Relaxed structures: MoCrGe2S2

Biaxial strain was applied to MoCrGe2S2 in the (001) plane. Positive strain is tensile. Indices refer to the conventional cell of the ordered crystal (P2/m). The atoms and the rest of the lattice relaxed, so that the only stress is the imposed one.

MoCrGe2S2 (P2/m), spin-polarized, relaxed in PBEsol:
{"group": "P2/m", "cell": {"a": 6.044, "b": 2.82, "c": 6.094, "beta": 98.3}, "sites": [["Cr", "1a", 0, 0, 0], ["Ge", "2m", 0.1804, 0, 0.6404], ["Mo", "1h", 0.5, 0.5, 0.5], ["S", "2n", 0.2555, 0.5, 0.1678]]}

MoCrGe2S2 (P2/m), -3% biaxial strain in the (001) plane, spin-polarized, relaxed in PBEsol:
{"group": "P2/m", "cell": {"a": 5.862, "b": 2.735, "c": 6.261, "beta": 97.72}, "sites": [["Cr", "1a", 0, 0, 0], ["Ge", "2m", 0.1738, 0, 0.6454], ["Mo", "1h", 0.5, 0.5, 0.5], ["S", "2n", 0.2667, 0.5, 0.1652]]}

MoCrGe2S2 (P2/m), -1.5% biaxial strain in the (001) plane, spin-polarized, relaxed in PBEsol:
{"group": "P2/m", "cell": {"a": 5.953, "b": 2.777, "c": 6.184, "beta": 98.04}, "sites": [["Cr", "1a", 0, 0, 0], ["Ge", "2m", 0.1771, 0, 0.6431], ["Mo", "1h", 0.5, 0.5, 0.5], ["S", "2n", 0.2599, 0.5, 0.1678]]}

MoCrGe2S2 (P2/m), +1.5% biaxial strain in the (001) plane, spin-polarized, relaxed in PBEsol:
{"group": "P2/m", "cell": {"a": 5.995, "b": 2.862, "c": 6.135, "beta": 98.55}, "sites": [["Cr", "1a", 0, 0, 0], ["Ge", "2m", 0.3622, 0, 0.8161], ["Mo", "1h", 0.5, 0.5, 0.5], ["S", "2n", 0.1662, 0.5, 0.2524]]}

MoCrGe2S2 (P2/m), +3% biaxial strain in the (001) plane, spin-polarized, relaxed in PBEsol:
{"group": "C2/m", "cell": {"a": 11.768, "b": 5.808, "c": 7.888, "beta": 128.75}, "sites": [["Cr", "2a", 0, 0, 0], ["Cr", "2b", 0, 0.5, 0], ["Ge", "4i", 0.2238, 0, 0.8124], ["Ge", "4i", 0.2239, 0.5, 0.8126], ["Mo", "4h", 0, 0.2502, 0.5], ["S", "8j", 0.0437, 0.25, 0.2502]]}

MoCrGe2S2 (P2/m), +3% biaxial strain in the (001) plane, other dimensions held, spin-polarized, relaxed in PBEsol:
{"group": "C2/m", "cell": {"a": 12.196, "b": 5.808, "c": 8.041, "beta": 130.04}, "sites": [["Cr", "2a", 0, 0, 0], ["Cr", "2b", 0, 0.5, 0], ["Ge", "4i", 0.2251, 0.5, 0.8145], ["Ge", "4i", 0.2251, 0, 0.8146], ["Mo", "4h", 0, 0.2499, 0.5], ["S", "8j", 0.0385, 0.25, 0.2478]]}
